Orthorhombic Hf3Mn5Zn2 from first principles

Hf3Mn5Zn2 was derived from Ti4Zn (I4/mmm) by replacing 37.5% of the Ti by Hf in an ordered pattern, then replacing Ti by Mn.

We optimised the atoms and lattice with plane-wave PBEsol in VASP, keeping the symmetry. For comparison we relaxed it with the machine-learned potential PET-OMat-S.

Computing times, on virtual CPUs of a shared Intel Xeon server
Method | k-points | One run
PBEsol (VASP) | 7×7×7 | not given
PET-OMat-S | n/a | under 1 s on 1 CPU
PBEsol+DMFT (w2dynamics) | 12×8×8 | 17 min on 16 CPUs
One run is the wall time to compute the 10-atom cell from scratch, at fixed geometry with those k-points, plus any analysis of its bands, orbitals and charges, which differs between methods. DMFT's k-points and times are for primitive cells, which can have fewer atoms, and one run covers its bands and all the iterations of its loop.

The cell's proportions changed by 44% as it relaxed. The formation energy's elemental references include antiferromagnetic fcc Mn. The spins were started parallel, and another order may lie lower.

The crystal is orthorhombic (Amm2). Its primitive cell in POSCAR format:
Hf3Mn5Zn2
1.0
-2.1702 2.1702 0
-2.9835 -2.9835 0
1.4918 1.4918 10.8542
Mn Hf Zn
5 3 2
Direct
0 0.1953 0.3906
0.5 0.7043 0.4086
0 0.7908 0.5815
0 0.3973 0.7946
0.5 0.1133 0.2267
0.5 0.2955 0.5911
0.5 0.8987 0.7975
0 0.6026 0.2052
0 0.0118 0.0236
0.5 0.4904 0.9807

Formation energy (eV/atom): PET-OMat-S gives −0.051
Volume per atom (Å³): PET-OMat-S gives 14.78
Bulk modulus (GPa): PET-OMat-S gives 113

Dynamical mean-field theory (PBEsol+DMFT in w2dynamics; U = 6 eV and J = 0.76 eV on Mn d) describes the paramagnet at 600 K. Such results depend on U and J. The paramagnet is a metal whose quasiparticles are damped, so its mass enhancement is rough. It has a mass enhancement of 2.4 and unscreened d moments of up to 1.6 μB.

At 0 K, PET-OMat-S finds no imaginary vibration in a supercell of 80 atoms.